Crystal record: Sr2WTiO6 (C2/m)

The starting structure is a calculated one from the Alexandria database (agm002366211).

How was it computed?
PBEsol: plane-wave DFT (our DFT code), gave the structure
SevenNet-l3i5: machine-learned potential, relaxed for itself

Computing times, on virtual CPUs of a shared AMD EPYC server
Method | k-points | One run
PBEsol (our DFT code) | 7×7×7 | 53 s on 1 CPU
r2SCAN-L (VASP) | 7×7×7 | not given
r2SCAN (VASP) | 7×7×7 | not given
HISS (our DFT code) | 7×7×7 | 66 s on 6 CPUs
HSE06 (our DFT code) | 7×7×7 | 62 s on 6 CPUs
SevenNet-l3i5 | n/a | under 1 s on 1 CPU
PBEsol+DMFT (w2dynamics) | 8×8×8 | not given
One run is the wall time to compute the 10-atom cell from scratch, at fixed geometry with those k-points, plus any analysis of its bands, orbitals and charges, which differs between methods. DMFT's k-points and times are for primitive cells, which can have fewer atoms, and one run covers its bands and all the iterations of its loop.

The relaxed crystal lies within 0.1 Å of the higher symmetry Fm-3m. In a test of crystals so near a higher symmetry, about one in twenty had stopped over 1 meV per atom short of its minimum. The density of states is a broadened average over interpolated bands, and can be 20% or more from the value at the Fermi level itself. The k-mesh alone can make changes of about 3% in the density of states, so its trend here is hardly resolved.

Where are the atoms?
The crystal is monoclinic (C2/m). Its primitive cell in fractional coordinates:
a, b, c = 5.557, 5.557, 5.558 Å; α, β, γ = 120°, 120°, 60°
O 0.2507 0.2507 0.2463
O 0.7493 0.7493 0.7537
O 0.7515 0.253 0.253
O 0.2485 0.747 0.747
O 0.747 0.2485 0.747
O 0.253 0.7515 0.253
Ti 0 0 0
Sr 0.25 0.25 0.75
Sr 0.75 0.75 0.25
W 0.5 0.5 0.5

What does the calculation predict?
Formation energy (eV/atom): PBEsol gives −2.898
Volume per atom (Å³): PBEsol gives 12.14, SevenNet-l3i5 gives 12.95
Bulk modulus (GPa): PBEsol gives 191, SevenNet-l3i5 gives 150
Density of states at E_F (states/eV per atom): PBEsol gives 0.28
Shear modulus (GPa): PBEsol gives 97, SevenNet-l3i5 gives 41
Debye temperature from elasticity (K): PBEsol gives 541, SevenNet-l3i5 gives 361

It has no band gap in PBEsol, and the states at the Fermi level are mainly W d and Ti d. It has none in HISS or HSE06 either. Dynamical mean-field theory (PBEsol+DMFT in w2dynamics; U = 4.6 eV and J = 0.57 eV on Ti d; a static U of 8 eV on O p) describes the paramagnet at 600 K. Such results depend on U and J, and some true Mott insulators stay metals. The paramagnet is a Fermi liquid. It has a mass enhancement of 1.1 and no large unscreened d moment.

What is known of its stability?
At 0 K, PBEsol finds no imaginary vibration at the zone centre, though SevenNet-l3i5 finds it unstable, with imaginary vibration in a supercell of 80 atoms (down to 29i cm⁻¹).